Relaxed structures: ZrCuGa

In ZrCuGa, one Zr atom in 8 was replaced by Sc, Ti or Hf. All runs used one cell of 24 atoms, in which the atoms and the lattice relaxed.

ZrCuGa (F-43m), relaxed in HSE06:
{"group": "F-43m", "cell": {"a": 5.967}, "sites": [["Cu", "4d", 0.25, 0.25, 0.75], ["Ga", "4b", 0, 0, 0.5], ["Zr", "4a", 0, 0, 0]]}

Sc substituting for Zr in ZrCuGa (F-43m), 1 in 8, relaxed in r2SCAN:
{"group": "F-43m", "cell": {"a": 11.92}, "sites": [["Cu", "16e", 0.1249, 0.1249, 0.1249], ["Cu", "16e", 0.125, 0.125, 0.625], ["Ga", "4c", 0.25, 0.25, 0.25], ["Ga", "4d", 0.25, 0.25, 0.75], ["Ga", "24f", 0, 0, 0.25], ["Sc", "4a", 0, 0, 0], ["Zr", "4b", 0, 0, 0.5], ["Zr", "24g", 0.0004, 0.25, 0.25]]}

Sc substituting for Zr in ZrCuGa (F-43m), 1 in 8, relaxed in PBEsol:
{"group": "F-43m", "cell": {"a": 11.835}, "sites": [["Cu", "16e", 0.1248, 0.1248, 0.1248], ["Cu", "16e", 0.1251, 0.1251, 0.6251], ["Ga", "4c", 0.25, 0.25, 0.25], ["Ga", "4d", 0.25, 0.25, 0.75], ["Ga", "24f", 0, 0, 0.25], ["Sc", "4a", 0, 0, 0], ["Zr", "4b", 0, 0, 0.5], ["Zr", "24g", 0.0005, 0.25, 0.25]]}

Sc substituting for Zr in ZrCuGa (F-43m), 1 in 8, relaxed in HSE06:
{"group": "F-43m", "cell": {"a": 11.949}, "sites": [["Cu", "16e", 0.1248, 0.1248, 0.1248], ["Cu", "16e", 0.1251, 0.1251, 0.6251], ["Ga", "4c", 0.25, 0.25, 0.25], ["Ga", "4d", 0.25, 0.25, 0.75], ["Ga", "24f", 0, 0, 0.2505], ["Sc", "4a", 0, 0, 0], ["Zr", "4b", 0, 0, 0.5], ["Zr", "24g", 0.0005, 0.25, 0.25]]}

Ti substituting for Zr in ZrCuGa (F-43m), 1 in 8, relaxed in r2SCAN:
{"group": "F-43m", "cell": {"a": 11.86}, "sites": [["Cu", "16e", 0.1218, 0.1218, 0.1218], ["Cu", "16e", 0.1251, 0.1251, 0.6251], ["Ga", "4c", 0.25, 0.25, 0.25], ["Ga", "4d", 0.25, 0.25, 0.75], ["Ga", "24f", 0, 0, 0.2475], ["Ti", "4a", 0, 0, 0], ["Zr", "4b", 0, 0, 0.5], ["Zr", "24g", 0.0003, 0.25, 0.25]]}

Ti substituting for Zr in ZrCuGa (F-43m), 1 in 8, relaxed in PBEsol:
{"group": "F-43m", "cell": {"a": 11.78}, "sites": [["Cu", "16e", 0.1219, 0.1219, 0.1219], ["Cu", "16e", 0.1251, 0.1251, 0.6251], ["Ga", "4c", 0.25, 0.25, 0.25], ["Ga", "4d", 0.25, 0.25, 0.75], ["Ga", "24f", 0, 0, 0.2477], ["Ti", "4a", 0, 0, 0], ["Zr", "4b", 0, 0, 0.5], ["Zr", "24g", 0.0005, 0.25, 0.25]]}

Ti substituting for Zr in ZrCuGa (F-43m), 1 in 8, relaxed in HSE06:
{"group": "F-43m", "cell": {"a": 11.881}, "sites": [["Cu", "16e", 0.1219, 0.1219, 0.1219], ["Cu", "16e", 0.1251, 0.1251, 0.6251], ["Ga", "4c", 0.25, 0.25, 0.25], ["Ga", "4d", 0.25, 0.25, 0.75], ["Ga", "24f", 0, 0, 0.2475], ["Ti", "4a", 0, 0, 0], ["Zr", "4b", 0, 0, 0.5], ["Zr", "24g", 0.0004, 0.25, 0.25]]}

Hf substituting for Zr in ZrCuGa (F-43m), 1 in 8, relaxed in r2SCAN:
{"group": "F-43m", "cell": {"a": 11.902}, "sites": [["Cu", "16e", 0.1245, 0.1245, 0.1245], ["Cu", "16e", 0.125, 0.125, 0.625], ["Ga", "4c", 0.25, 0.25, 0.25], ["Ga", "4d", 0.25, 0.25, 0.75], ["Ga", "24f", 0, 0, 0.2493], ["Hf", "4a", 0, 0, 0], ["Zr", "4b", 0, 0, 0.5], ["Zr", "24g", 0, 0.25, 0.25]]}

Hf substituting for Zr in ZrCuGa (F-43m), 1 in 8, relaxed in PBEsol:
{"group": "F-43m", "cell": {"a": 11.822}, "sites": [["Cu", "16e", 0.1246, 0.1246, 0.1246], ["Cu", "16e", 0.125, 0.125, 0.625], ["Ga", "4c", 0.25, 0.25, 0.25], ["Ga", "4d", 0.25, 0.25, 0.75], ["Ga", "24f", 0, 0, 0.2495], ["Hf", "4a", 0, 0, 0], ["Zr", "4b", 0, 0, 0.5], ["Zr", "24g", 0, 0.25, 0.25]]}

Hf substituting for Zr in ZrCuGa (F-43m), 1 in 8, relaxed in HSE06:
{"group": "F-43m", "cell": {"a": 11.927}, "sites": [["Cu", "16e", 0.1247, 0.1247, 0.1247], ["Cu", "16e", 0.125, 0.125, 0.625], ["Ga", "4c", 0.25, 0.25, 0.25], ["Ga", "4d", 0.25, 0.25, 0.75], ["Ga", "24f", 0, 0, 0.2496], ["Hf", "4a", 0, 0, 0], ["Zr", "4b", 0, 0, 0.5], ["Zr", "24g", 0.0001, 0.25, 0.25]]}
